Crystal record: Co6HfSiGe5 (P6mm)

Co6HfSiGe5 was modelled from Co6TiSiGe5 (P6mm; itself made from TiCo6Ge6 by substitution) by replacing Ti by Hf.

Method
We optimised the atoms and lattice with plane-wave PBEsol in VASP, keeping the symmetry. For comparison we relaxed it with the machine-learned potential PET-OMat-S and SCAN (VASP).

Computing times, on virtual CPUs of a shared server
Method | k-points | One run
PBEsol (VASP) | 8×8×5 | 2.4 min on 4 CPUs
SCAN (VASP) | 8×8×5 | 2.7 min on 16 CPUs
PET-OMat-S | n/a | under 1 s on 1 CPU
One run is the wall time to compute the 13-atom cell from scratch, at fixed geometry with those k-points, plus any analysis of its bands, orbitals and charges, which differs between methods.

A machine-learned potential finds that this structure, once disturbed, distorts and gains at least 11 meV per atom. The density of states is a broadened average over interpolated bands, and can be 20% or more from the value at the Fermi level itself. The properties listed below are for a state with no moment on Co.

Properties
Property | PBEsol | PET-OMat-S | SCAN
Formation energy (eV/atom) | −0.427 | −0.334 | n/a
Volume per atom (Å³) | 12.53 | 13.00 | 12.49
Bulk modulus (GPa) | n/a | 177 | n/a
Density of states within 0.4 eV of E_F (states/eV per atom) | 0.67 | n/a | 0.49

It has no band gap in PBEsol, and the states at the Fermi level are mainly Co d.

Stability
At 0 K, PET-OMat-S finds it unstable, with imaginary vibration at the zone centre (down to 115i cm⁻¹).

Structure
The crystal is hexagonal, P6mm (No. 183), with a = 4.952 Å, c = 7.672 Å. Its sites are Si 1a (0, 0, 0.336); Hf 1a (0, 0, 0.997); Co 3c (0, 1/2, 0.752), 3c (0, 1/2, 0.252); Ge 2b (1/3, 2/3, 0.001), 2b (1/3, 2/3, 0.501), 1a (0, 0, 0.654).